Relaxed structures: Ge3Si

In Ge3Si, one Ge atom in 27 (site 5 of 9) was replaced by Al, P or Sn. All runs used one cell of 36 atoms, in which the atoms and the lattice relaxed.

Al substituting for Ge (site 5 of 9) in Ge3Si (P3m1), 1 in 27, relaxed in PBEsol (GPAW):
{"group": "P31m", "cell": {"a": 6.852, "c": 19.664}, "sites": [["Al", "1a", 0, 0, 0.5183], ["Ge", "1a", 0, 0, 0.1878], ["Ge", "1a", 0, 0, 0.3132], ["Ge", "1a", 0, 0, 0.6439], ["Ge", "1a", 0, 0, 0.8575], ["Ge", "2b", "1/3", "2/3", 0.1856], ["Ge", "2b", "1/3", "2/3", 0.3104], ["Ge", "2b", "1/3", "2/3", 0.5185], ["Ge", "2b", "1/3", "2/3", 0.6445], ["Ge", "2b", "1/3", "2/3", 0.8588], ["Ge", "3c", 0, 0.3317, 0.6891], ["Ge", "3c", 0, 0.332, 0.1422], ["Ge", "3c", 0, 0.3349, 0.8142], ["Ge", "3c", 0, 0.3367, 0.3563], ["Si", "1a", 0, 0, 0.9808], ["Si", "2b", "1/3", "2/3", 0.9819], ["Si", "3c", 0, 0.3327, 0.0192], ["Si", "3c", 0, 0.3376, 0.4787]]}

P substituting for Ge (site 5 of 9) in Ge3Si (P3m1), 1 in 27, relaxed in PBEsol (GPAW):
{"group": "P31m", "cell": {"a": 6.849, "c": 19.545}, "sites": [["Ge", "1a", 0, 0, 0.1412], ["Ge", "1a", 0, 0, 0.3569], ["Ge", "1a", 0, 0, 0.6901], ["Ge", "1a", 0, 0, 0.8159], ["Ge", "2b", "1/3", "2/3", 0.1433], ["Ge", "2b", "1/3", "2/3", 0.3549], ["Ge", "2b", "1/3", "2/3", 0.4803], ["Ge", "2b", "1/3", "2/3", 0.6858], ["Ge", "2b", "1/3", "2/3", 0.8126], ["Ge", "3c", 0, 0.6647, 0.8573], ["Ge", "3c", 0, 0.6662, 0.3129], ["Ge", "3c", 0, 0.6689, 0.1862], ["Ge", "3c", 0, 0.671, 0.6437], ["P", "1a", 0, 0, 0.4812], ["Si", "1a", 0, 0, 0.0174], ["Si", "2b", "1/3", "2/3", 0.0192], ["Si", "3c", 0, 0.6654, 0.9813], ["Si", "3c", 0, 0.6764, 0.5204]]}

Sn substituting for Ge (site 5 of 9) in Ge3Si (P3m1), 1 in 27, relaxed in PBEsol (GPAW):
{"group": "P31m", "cell": {"a": 6.885, "c": 19.681}, "sites": [["Ge", "1a", 0, 0, 0.1868], ["Ge", "1a", 0, 0, 0.3126], ["Ge", "1a", 0, 0, 0.6519], ["Ge", "1a", 0, 0, 0.8576], ["Ge", "2b", "1/3", "2/3", 0.184], ["Ge", "2b", "1/3", "2/3", 0.3089], ["Ge", "2b", "1/3", "2/3", 0.5193], ["Ge", "2b", "1/3", "2/3", 0.6456], ["Ge", "2b", "1/3", "2/3", 0.8596], ["Ge", "3c", 0, 0.3317, 0.1419], ["Ge", "3c", 0, 0.3355, 0.816], ["Ge", "3c", 0, 0.3363, 0.6906], ["Ge", "3c", 0, 0.3371, 0.3534], ["Si", "1a", 0, 0, 0.981], ["Si", "2b", "1/3", "2/3", 0.9827], ["Si", "3c", 0, 0.3322, 0.0189], ["Si", "3c", 0, 0.3509, 0.4762], ["Sn", "1a", 0, 0, 0.5193]]}

Sn substituting for Ge (site 5 of 9) in Ge3Si (P3m1), 1 in 27, relaxed in r2SCAN (VASP):
{"group": "P31m", "cell": {"a": 6.877, "c": 19.7}, "sites": [["Ge", "1a", 0, 0, 0.1426], ["Ge", "1a", 0, 0, 0.348], ["Ge", "1a", 0, 0, 0.6872], ["Ge", "1a", 0, 0, 0.813], ["Ge", "2b", "1/3", "2/3", 0.1408], ["Ge", "2b", "1/3", "2/3", 0.3545], ["Ge", "2b", "1/3", "2/3", 0.4809], ["Ge", "2b", "1/3", "2/3", 0.6907], ["Ge", "2b", "1/3", "2/3", 0.8154], ["Ge", "3c", 0, 0.6629, 0.6465], ["Ge", "3c", 0, 0.6638, 0.3097], ["Ge", "3c", 0, 0.6645, 0.1845], ["Ge", "3c", 0, 0.6681, 0.8577], ["Si", "1a", 0, 0, 0.0192], ["Si", "2b", "1/3", "2/3", 0.0179], ["Si", "3c", 0, 0.6481, 0.5239], ["Si", "3c", 0, 0.6676, 0.9807], ["Sn", "1a", 0, 0, 0.4806]]}
